Crystal record: Fe2Co2NiPd (P3m1)

Fe2Co2NiPd was modelled from FeCoNi (P3m1; itself made from Co by substitution) by making a 1 + 1 superlattice of Ni and Pd (0001) planes.

We optimised the atoms and lattice with plane-wave PBEsol in VASP, keeping the symmetry. We then ran r2SCAN (GPAW) on the result. For comparison we relaxed it with the machine-learned potential PET-OMat-S.

Computing times, on virtual CPUs of a shared server
Method | k-points | One run
PBEsol (VASP) | 18×18×3 | not given
r2SCAN (GPAW) | 18×18×3 | 44 min on 8 CPUs
PET-OMat-S | n/a | under 1 s on 1 CPU
One run is the wall time to compute the 6-atom cell from scratch, at fixed geometry with those k-points, plus any analysis of its bands, orbitals and charges, which differs between methods.

The spins were started parallel, and another order may lie lower. The k-mesh alone can make changes of about 3% in the density of states, so its trend here is hardly resolved.

data_Fe2Co2NiPd
_symmetry_space_group_name_H-M 'P3m1'
_symmetry_Int_Tables_number 156
_cell_length_a 2.549
_cell_length_b 2.549
_cell_length_c 12.297
_cell_angle_alpha 90
_cell_angle_beta 90
_cell_angle_gamma 120
loop_
_atom_site_label
_atom_site_fract_x
_atom_site_fract_y
_atom_site_fract_z
Fe1 0.6667 0.3333 0.1614
Fe2 0.6667 0.3333 0.6778
Co1 0.3333 0.6667 0.3211
Co2 0.3333 0.6667 0.8398
Pd1 0 0 0.4995
Ni1 0 0 0.0004

Property | Method and value
Formation energy (eV/atom) | PBEsol gives 0.097, PET-OMat-S gives 0.062
Spin moment per atom (μB) | PBEsol gives 1.57, r2SCAN gives 1.73
Volume per atom (Å³) | PBEsol gives 11.53, PET-OMat-S gives 11.81
Bulk modulus (GPa) | PET-OMat-S gives 113

It has no band gap in PBEsol, and the states at the Fermi level are mainly Co d and Fe d. The force field EAM disagrees on the bulk modulus, giving 153 GPa.

At 0 K, PET-OMat-S finds no imaginary vibration at the zone centre. In PBEsol it is unstable against its elements.